Computed properties of In2AlNAs2 (P-3m1)

This crystal was derived from In2AlPAs2 (P-3m1; itself made from InAs by substitution) by replacing P by N.

Structure relaxed by r2SCAN in the program VASP. Also run on that structure: RPA@r2SCAN (VASP). Relaxed separately: PBEsol (VASP) and the machine-learned potential PET-OMAD-S.

Computing times, on virtual CPUs of a shared Intel Xeon server
Method | k-points | One run
r2SCAN (VASP) | 11×11×4 | not given
r2SCAN (GPAW) | 11×11×4 | 2.7 min on 6 CPUs
PBEsol (VASP) | 11×11×4 | not given
revTPSS (VASP) | 11×11×4 | not given
HSE06 (VASP) | 10×10×4 | not given
RPA@r2SCAN (VASP) | n/a | not given
PET-OMAD-S | n/a | under 1 s on 1 CPU
One run is the wall time to compute the 6-atom cell from scratch, at fixed geometry with those k-points, plus any analysis of its bands, orbitals and charges, which differs between methods. HSE06 (VASP) takes its exact exchange from every second k-point along each axis. The RPA's time for a cell covers about twenty starts of its program, on the primitive cell and several k-meshes, which count as one run.

The RPA's numerical error is about 5 meV per atom in a crystal with a clear gap and 15 in one without, or at times three times that, so it doesn't resolve smaller differences. The density of states is a broadened average over interpolated bands, and can be 20% or more from the value at the Fermi level itself.

The crystal is trigonal (P-3m1). Its primitive cell in JSON:
{"lattice_angstrom": [[3.632, 0.0, 0.0], [-1.816, 3.1454, 0.0], [0.0, 0.0, 9.3501]], "species": ["Al", "N", "As", "As", "In", "In"], "fractional": [[0.0, 0.0, 0.0], [0.0, 0.0, 0.5], [0.3333, 0.6667, 0.8397], [0.6667, 0.3333, 0.1603], [0.6667, 0.3333, 0.6372], [0.3333, 0.6667, 0.3628]]}

Method | Formation energy (eV/atom) | Volume per atom (Å³) | Bulk modulus (GPa) | Density of states at E_F (states/eV per atom)
r2SCAN | 0.025 | 17.80 | n/a | 0.31
PBEsol | 0.069 | 17.68 | n/a | 0.35
RPA@r2SCAN | 0.053 | n/a | n/a | n/a
PET-OMAD-S | 0.074 | 17.60 | 91 | n/a

It has no band gap in r2SCAN. It has none in HSE06 either.

At 0 K, PET-OMAD-S finds no imaginary vibration in a supercell of 24 atoms. In r2SCAN it is unstable against its elements.